Relaxed structures: BiSb3Te6

Biaxial strain was applied to BiSb3Te6 in the (0001) plane. Positive strain is tensile. The atoms and the rest of the lattice relaxed, so that the only stress is the imposed one.

BiSb3Te6 (R3m), -0.75% biaxial strain in the (0001) plane, relaxed in PBE+D3(BJ) (VASP):
{"group": "Cm", "cell": {"a": 7.391, "b": 4.269, "c": 20.297, "beta": 96.98}, "sites": [["Bi", "2a", 0.1996, 0, 0.5987], ["Sb", "2a", 0.1995, 0.5, 0.0983], ["Sb", "2a", 0.2994, 0.5, 0.3983], ["Sb", "2a", 0.3013, 0, 0.904], ["Te", "2a", 0.0004, 0, 0.0013], ["Te", "2a", 0.1044, 0, 0.3133], ["Te", "2a", 0.1063, 0.5, 0.8188], ["Te", "2a", 0.3946, 0, 0.1836], ["Te", "2a", 0.3961, 0.5, 0.6882], ["Te", "2a", 0.4985, 0, 0.4955]]}

BiSb3Te6 (R3m), +0.75% biaxial strain in the (0001) plane, relaxed in PBE+D3(BJ) (VASP):
{"group": "Cm", "cell": {"a": 7.503, "b": 4.334, "c": 19.968, "beta": 97.21}, "sites": [["Bi", "2a", 0.1997, 0, 0.599], ["Sb", "2a", 0.1995, 0.5, 0.0987], ["Sb", "2a", 0.2993, 0.5, 0.3979], ["Sb", "2a", 0.3012, 0, 0.9038], ["Te", "2a", 0.0004, 0, 0.0013], ["Te", "2a", 0.1043, 0, 0.3129], ["Te", "2a", 0.1062, 0.5, 0.8185], ["Te", "2a", 0.3946, 0, 0.184], ["Te", "2a", 0.3962, 0.5, 0.6885], ["Te", "2a", 0.4985, 0, 0.4954]]}

BiSb3Te6 (R3m), +1.5% biaxial strain in the (0001) plane, relaxed in PBE+D3(BJ) (VASP):
{"group": "Cm", "cell": {"a": 7.559, "b": 4.366, "c": 19.808, "beta": 97.32}, "sites": [["Bi", "2a", 0.3002, 0.5, 0.4009], ["Sb", "2a", 0.1988, 0.5, 0.0963], ["Sb", "2a", 0.2007, 0, 0.6023], ["Sb", "2a", 0.3004, 0, 0.9012], ["Te", "2a", 0.0015, 0.5, 0.5046], ["Te", "2a", 0.1038, 0, 0.3114], ["Te", "2a", 0.1053, 0.5, 0.8159], ["Te", "2a", 0.3939, 0, 0.1815], ["Te", "2a", 0.3958, 0.5, 0.6873], ["Te", "2a", 0.4996, 0.5, 0.9986]]}

BiSb3Te6 (R3m), +1.5% biaxial strain in the (0001) plane, other dimensions held, relaxed in PBE+D3(BJ) (VASP):
{"group": "Cm", "cell": {"a": 7.559, "b": 4.366, "c": 20.138, "beta": 97.2}, "sites": [["Bi", "2a", 0.3005, 0.5, 0.4016], ["Sb", "2a", 0.1985, 0.5, 0.0956], ["Sb", "2a", 0.2004, 0, 0.6014], ["Sb", "2a", 0.3007, 0, 0.902], ["Te", "2a", 0.0015, 0.5, 0.5045], ["Te", "2a", 0.1044, 0, 0.3133], ["Te", "2a", 0.1059, 0.5, 0.8176], ["Te", "2a", 0.3933, 0, 0.1798], ["Te", "2a", 0.3951, 0.5, 0.6855], ["Te", "2a", 0.4996, 0.5, 0.9987]]}
